Relaxed structures from a DFT study of ZnO (P63mc) with Sb on 6.25% of the Zn sites (2.6×10²¹ cm⁻³); periodic array of neutral dopants, at the undoped r2SCAN lattice

They can include metastable forms, forms that only their symmetry keeps from distorting, and reference structures, such as a clean host or a free molecule. Many lattices were held, and may come from another functional.

A doped cell (Zn15SbO16), relaxed in r2SCAN on the undoped crystal's lattice:
{"group": "P3m1", "cell": {"a": 6.471, "c": 10.423}, "sites": [["O", "1b", "1/3", "2/3", 0.4355], ["O", "1b", "1/3", "2/3", 0.9427], ["O", "1c", "2/3", "1/3", 0.2414], ["O", "1c", "2/3", "1/3", 0.685], ["O", "3d", 0.1648, 0.3297, 0.1875], ["O", "3d", 0.1692, 0.3385, 0.6917], ["O", "3d", 0.3252, 0.1626, 0.4495], ["O", "3d", 0.3295, 0.1647, 0.9287], ["Sb", "1c", "2/3", "1/3", 0.0172], ["Zn", "1b", "1/3", "2/3", 0.247], ["Zn", "1b", "1/3", "2/3", 0.7531], ["Zn", "1c", "2/3", "1/3", 0.4906], ["Zn", "3d", 0.1666, 0.3332, 0.9995], ["Zn", "3d", 0.1703, 0.3405, 0.5027], ["Zn", "3d", 0.3195, 0.1598, 0.2623], ["Zn", "3d", 0.3334, 0.1667, 0.735]]}

A doped cell (16 O, 1 Sb and 15 Zn atoms), relaxed in r2SCAN on the undoped crystal's lattice:
32
Lattice="6.471 0 0 3.2355 5.604 0 0 0 10.4233" pbc="T T T"
Sb 8.094 5.071 0.063
O 4.86 4.581 1.926
O 3.253 1.793 1.952
O 6.465 1.788 1.952
O 8.094 4.537 2.022
Zn 1.626 0.85 2.58
Zn 4.858 0.916 2.704
Zn 3.301 3.632 2.673
Zn 6.418 3.628 2.672
O 1.622 0.882 4.538
O 4.856 0.92 4.629
O 3.231 3.738 4.612
O 6.484 3.735 4.611
Zn 6.512 1.848 5.182
Zn 3.201 1.851 5.183
Zn 4.859 4.652 5.252
Zn 8.092 4.663 5.28
O 3.167 1.9 7.136
O 6.545 1.895 7.134
O 4.858 4.646 7.248
O 8.09 4.756 7.283
Zn 4.855 1.071 7.711
Zn 1.622 0.92 7.803
Zn 3.227 3.723 7.789
Zn 6.484 3.716 7.79
O 4.86 1.961 9.441
O 1.625 0.925 9.801
O 3.07 3.866 9.857
O 6.65 3.865 9.857
Zn 3.203 1.931 10.411
Zn 6.516 1.928 10.41
Zn 4.86 4.633 10.386
